Relaxed structures: InBN2

Hydrostatic pressure was applied to InBN2. The atoms and the lattice relaxed at each pressure.

InBN2 (R3), at 2.5 GPa, relaxed in r2SCAN+D3(BJ) (VASP):
{"group": "R3", "cell": {"a": 5.093, "c": 19.004}, "sites": [["B", "3a", 0, 0, 0.079], ["B", "3a", 0, 0, 0.2497], ["B", "3a", 0, 0, 0.5838], ["In", "3a", 0, 0, 0.4551], ["In", "3a", 0, 0, 0.7218], ["In", "3a", 0, 0, 0.9475], ["N", "9b", 0.028, 0.2881, 0.0707], ["N", "9b", 0.0788, 0.7443, 0.2503]]}

InBN2 (R3), at 2.5 GPa, relaxed in PBE+D3(BJ) (VASP):
{"group": "R3", "cell": {"a": 5.11, "c": 19.104}, "sites": [["B", "3a", 0, 0, 0.4163], ["B", "3a", 0, 0, 0.75], ["B", "3a", 0, 0, 0.9213], ["In", "3a", 0, 0, 0.0536], ["In", "3a", 0, 0, 0.2789], ["In", "3a", 0, 0, 0.5445], ["N", "9b", 0.0004, 0.5875, 0.0827], ["N", "9b", 0.0731, 0.3786, 0.5957]]}

InBN2 (R3), at 5 GPa, relaxed in r2SCAN+D3(BJ) (VASP):
{"group": "R3", "cell": {"a": 5.078, "c": 18.645}, "sites": [["B", "3a", 0, 0, 0.4158], ["B", "3a", 0, 0, 0.7507], ["B", "3a", 0, 0, 0.9204], ["In", "3a", 0, 0, 0.0522], ["In", "3a", 0, 0, 0.2768], ["In", "3a", 0, 0, 0.5438], ["N", "9b", 0.0013, 0.5892, 0.0837], ["N", "9b", 0.0741, 0.378, 0.5964]]}

InBN2 (R3), at 5 GPa, relaxed in PBE+D3(BJ) (VASP):
{"group": "R3", "cell": {"a": 5.097, "c": 18.692}, "sites": [["B", "3a", 0, 0, 0.4159], ["B", "3a", 0, 0, 0.7506], ["B", "3a", 0, 0, 0.9206], ["In", "3a", 0, 0, 0.0532], ["In", "3a", 0, 0, 0.2773], ["In", "3a", 0, 0, 0.5437], ["N", "9b", 0.0005, 0.5876, 0.0834], ["N", "9b", 0.074, 0.3782, 0.5962]]}

InBN2 (R3), at 10 GPa, relaxed in r2SCAN+D3(BJ) (VASP):
{"group": "R3", "cell": {"a": 5.053, "c": 18.079}, "sites": [["B", "3a", 0, 0, 0.415], ["B", "3a", 0, 0, 0.7513], ["B", "3a", 0, 0, 0.9196], ["In", "3a", 0, 0, 0.0524], ["In", "3a", 0, 0, 0.2742], ["In", "3a", 0, 0, 0.5427], ["N", "9b", 0.0014, 0.5891, 0.0845], ["N", "9b", 0.0754, 0.3774, 0.5971]]}

InBN2 (R3), at 10 GPa, relaxed in PBE+D3(BJ) (VASP):
{"group": "R3", "cell": {"a": 5.072, "c": 18.057}, "sites": [["B", "3a", 0, 0, 0.4149], ["B", "3a", 0, 0, 0.7512], ["B", "3a", 0, 0, 0.9196], ["In", "3a", 0, 0, 0.0536], ["In", "3a", 0, 0, 0.2742], ["In", "3a", 0, 0, 0.5427], ["N", "9b", 0.0007, 0.5875, 0.0843], ["N", "9b", 0.0754, 0.378, 0.597]]}
